Tetragonal ZrMnSb from first principles

ZrMnSb was derived from TiMnSb (P4/nmm) by replacing Ti by Zr.

VASP relaxed the cell in r2SCAN, with PBE PAW potentials (Mn_pv, Zr_sv, Sb), a 500 eV cutoff, Gaussian smearing of 0.1 eV. A copy was also relaxed with PBEsol (VASP), the machine-learned potential MACE-MPA-0 and N12 (VASP).

Computing times, on virtual CPUs of a shared Intel Xeon server
Method | k-points | One run
r2SCAN (VASP) | 9×9×6 | not given
r2SCAN (GPAW) | 9×9×6 | 2.7 min on 6 CPUs
PBEsol (VASP) | 9×9×6 | not given
N12 (VASP) | 9×9×6 | not given
r2SCAN+rVV10 (VASP) | 9×9×6 | not given
MACE-MPA-0 | n/a | under 1 s on 1 CPU
PBEsol+DMFT (w2dynamics) | 10×10×6 | not given
One run is the wall time to compute the 6-atom cell from scratch, at fixed geometry with those k-points, plus any analysis of its bands, orbitals and charges, which differs between methods. DMFT's k-points and times are for primitive cells, which can have fewer atoms, and one run covers its bands and all the iterations of its loop.

The properties listed below are for a state with no moment on Mn. The formation energy's elemental references include antiferromagnetic fcc Mn. N12 is a nonseparable gradient functional of the Minnesota family, fitted to molecules and solids. The density of states is a broadened average over interpolated bands, and can be 20% or more from the value at the Fermi level itself.

Tetragonal, P4/nmm (No. 129, origin choice 1), with a = 4.238 Å, c = 6.342 Å
Zr 2c (1/2, 0, 0.269)
Mn 2a (0, 0, 0)
Sb 2c (0, 1/2, 0.244)

At 0 K, MACE-MPA-0 finds no imaginary vibration in a supercell of 48 atoms.

Formation energy (eV/atom): r2SCAN gives −0.281, PBEsol gives −0.416, MACE-MPA-0 gives −0.407, N12 gives −0.537
Volume per atom (Å³): r2SCAN gives 18.99, PBEsol gives 18.37, MACE-MPA-0 gives 19.37, N12 gives 17.91
Bulk modulus (GPa): MACE-MPA-0 gives 98
Density of states at E_F (states/eV per atom): r2SCAN gives 0.56, PBEsol gives 0.71, N12 gives 0.96

It has no band gap in r2SCAN, and the states at the Fermi level are mainly Mn d. Dynamical mean-field theory (PBEsol+DMFT in w2dynamics; U = 6 eV and J = 0.76 eV on Mn d; a static U of 2 eV on Sb p) describes the paramagnet at 600 K. Such results depend on U and J, and some true Mott insulators stay metals. The paramagnet is a Fermi liquid. It has a mass enhancement of 1.5 and no large unscreened d moment.